Relaxed structures: Ru3CuAl2

Films of Ru3CuAl2 with (11-20) faces were cut to different thicknesses. Each has the bulk's composition, and bare surfaces. Indices refer to the conventional cell of the ordered crystal (P-3m1). On the cubic axes of the simpler crystal in which Al and Cu aren't told apart, (11-20) is of the type {110}. The in-plane lattice was held at the bulk's, and all atoms relaxed.

Ru3CuAl2 (P-3m1), relaxed in r2SCAN:
{"group": "P-3m1", "cell": {"a": 4.202, "c": 5.123}, "sites": [["Al", "2d", "1/3", "2/3", 0.6619], ["Cu", "1a", 0, 0, 0], ["Ru", "1b", 0, 0, 0.5], ["Ru", "2d", "1/3", "2/3", 0.1589]]}

The (11-20) surface of Ru3CuAl2 (P-3m1), 4.2 Å film, relaxed in r2SCAN:
12
Lattice="5.1227 0 0 0 7.2775 0 0 0 15.0947" pbc="T T F"
Al 1.123 1.364 6.339
Al 4 5.913 6.339
Ru 3.709 1.354 6.383
Ru 1.414 5.923 6.383
Cu 0 3.639 6.781
Ru 2.561 3.639 6.942
Ru 2.561 0 8.153
Cu 0 0 8.313
Ru 1.414 2.285 8.712
Ru 3.709 4.993 8.712
Al 4 2.275 8.756
Al 1.123 5.003 8.756

The (11-20) surface of Ru3CuAl2 (P-3m1), 4.2 Å film, relaxed in PBEsol:
12
Lattice="5.1104 0 0 0 7.2562 0 0 0 15.0947" pbc="T T F"
Al 1.148 1.341 6.272
Al 3.963 5.915 6.272
Ru 3.734 1.394 6.43
Ru 1.377 5.863 6.43
Cu 0 3.628 6.799
Ru 2.555 3.628 6.999
Ru 2.555 0 8.096
Cu 0 0 8.296
Ru 1.377 2.235 8.664
Ru 3.734 5.022 8.664
Al 3.963 2.287 8.823
Al 1.148 4.969 8.823

The (11-20) surface of Ru3CuAl2 (P-3m1), 6.3 Å film, relaxed in r2SCAN:
18
Lattice="5.1227 0 0 0 7.2775 0 0 0 17.1894" pbc="T T F"
Al 1.694 1.18 6.47
Ru 4.259 1.224 6.491
Cu 0 3.639 6.498
Ru 0.863 6.053 6.491
Al 3.429 6.098 6.47
Ru 2.561 3.639 6.709
Cu 0 0 8.595
Ru 2.561 0 8.595
Al 3.613 2.279 8.595
Ru 1.029 2.471 8.595
Ru 4.093 4.806 8.595
Al 1.51 4.999 8.595
Ru 2.561 3.639 10.48
Al 1.694 1.18 10.72
Ru 4.259 1.224 10.698
Cu 0 3.639 10.692
Ru 0.863 6.053 10.698
Al 3.429 6.098 10.72

The (11-20) surface of Ru3CuAl2 (P-3m1), 6.3 Å film, relaxed in PBEsol:
18
Lattice="5.1104 0 0 0 7.2562 0 0 0 17.1894" pbc="T T F"
Cu 0 3.628 6.415
Al 1.567 1.242 6.495
Ru 2.555 3.628 6.526
Al 3.543 6.014 6.495
Ru 4.134 1.262 6.604
Ru 0.976 5.994 6.604
Cu 0 0 8.595
Ru 2.555 0 8.595
Ru 0.716 2.432 8.595
Al 3.295 2.46 8.595
Al 1.816 4.796 8.595
Ru 4.394 4.824 8.595
Ru 4.134 1.262 10.586
Ru 0.976 5.994 10.586
Al 1.567 1.242 10.694
Ru 2.555 3.628 10.664
Al 3.543 6.014 10.694
Cu 0 3.628 10.774

The (11-20) surface of Ru3CuAl2 (P-3m1), 8.4 Å film, relaxed in r2SCAN:
24
Lattice="5.1227 0 0 0 7.2775 0 0 0 19.284" pbc="T T F"
Al 1.345 1.301 6.373
Cu 0 3.639 6.404
Al 3.777 5.977 6.373
Ru 3.939 1.328 6.624
Ru 2.561 3.639 6.631
Ru 1.184 5.949 6.624
Ru 2.561 0 8.341
Cu 0 0 8.523
Ru 0.792 2.447 8.559
Ru 4.331 4.831 8.559
Al 3.386 2.491 8.786
Al 1.737 4.787 8.786
Al 1.737 1.148 10.498
Al 3.386 6.129 10.498
Ru 4.331 1.192 10.725
Ru 0.792 6.085 10.725
Cu 0 3.639 10.761
Ru 2.561 3.639 10.943
Ru 2.561 0 12.653
Ru 1.184 2.31 12.66
Ru 3.939 4.967 12.66
Cu 0 0 12.88
Al 3.777 2.338 12.911
Al 1.345 4.94 12.911

The (11-20) surface of Ru3CuAl2 (P-3m1), 8.4 Å film, relaxed in PBEsol:
24
Lattice="5.1104 0 0 0 7.2562 0 0 0 19.284" pbc="T T F"
Al 1.356 1.28 6.352
Cu 0 3.628 6.39
Al 3.754 5.976 6.352
Ru 3.942 1.339 6.649
Ru 1.168 5.917 6.649
Ru 2.555 3.628 6.662
Ru 2.555 0 8.332
Cu 0 0 8.542
Ru 0.788 2.438 8.54
Ru 4.322 4.818 8.54
Al 3.382 2.482 8.806
Al 1.728 4.775 8.806
Al 1.728 1.147 10.478
Al 3.382 6.11 10.478
Ru 4.322 1.19 10.744
Cu 0 3.628 10.742
Ru 0.788 6.066 10.744
Ru 2.555 3.628 10.952
Ru 2.555 0 12.622
Ru 1.168 2.289 12.635
Ru 3.942 4.967 12.635
Cu 0 0 12.894
Al 3.754 2.348 12.932
Al 1.356 4.908 12.932
